Relaxed structures: Bi2O2Te

One point defect at a time was put into Bi2O2Te: Bi-on-Te antisite; Bi vacancy; Te-on-Bi antisite. The perfect cell has 25 atoms. Its lattice was held, and the atoms relaxed.

A neutral Bi-on-Te antisite in Bi2O2Te (I4/mmm), 25-atom cell, relaxed in LDA (VASP):
{"group": "I4/m", "cell": {"a": 8.814, "c": 12.518}, "sites": [["Bi", "2a", 0, 0, 0], ["Bi", "4e", 0, 0, 0.3467], ["Bi", "16i", 0.098, 0.2986, 0.1524], ["O", "4d", 0, 0.5, 0.25], ["O", "16i", 0.1006, 0.801, 0.2508], ["Te", "8h", 0.1007, 0.3015, 0.5]]}

A neutral Bi vacancy in Bi2O2Te (I4/mmm), 25-atom cell, relaxed in LDA (VASP):
{"group": "I4", "cell": {"a": 8.814, "c": 12.518}, "sites": [["Bi", "2a", 0, 0, 0.8568], ["Bi", "8c", 0.0961, 0.2936, 0.3596], ["Bi", "8c", 0.106, 0.3015, 0.0456], ["O", "4b", 0, 0.5, 0.4544], ["O", "8c", 0.0958, 0.7976, 0.9528], ["O", "8c", 0.1096, 0.785, 0.4426], ["Te", "2a", 0, 0, 0.2052], ["Te", "8c", 0.0912, 0.2828, 0.6947]]}

A neutral Te-on-Bi antisite in Bi2O2Te (I4/mmm), 25-atom cell, relaxed in LDA (VASP):
{"group": "I4", "cell": {"a": 8.814, "c": 12.518}, "sites": [["Bi", "2a", 0, 0, 0.8489], ["Bi", "8c", 0.0958, 0.2979, 0.0511], ["Bi", "8c", 0.1019, 0.3064, 0.3492], ["O", "4b", 0, 0.5, 0.45], ["O", "8c", 0.0933, 0.8117, 0.4536], ["O", "8c", 0.1022, 0.7997, 0.951], ["Te", "2a", 0, 0, 0.1938], ["Te", "2a", 0, 0, 0.5262], ["Te", "8c", 0.1006, 0.3003, 0.703]]}
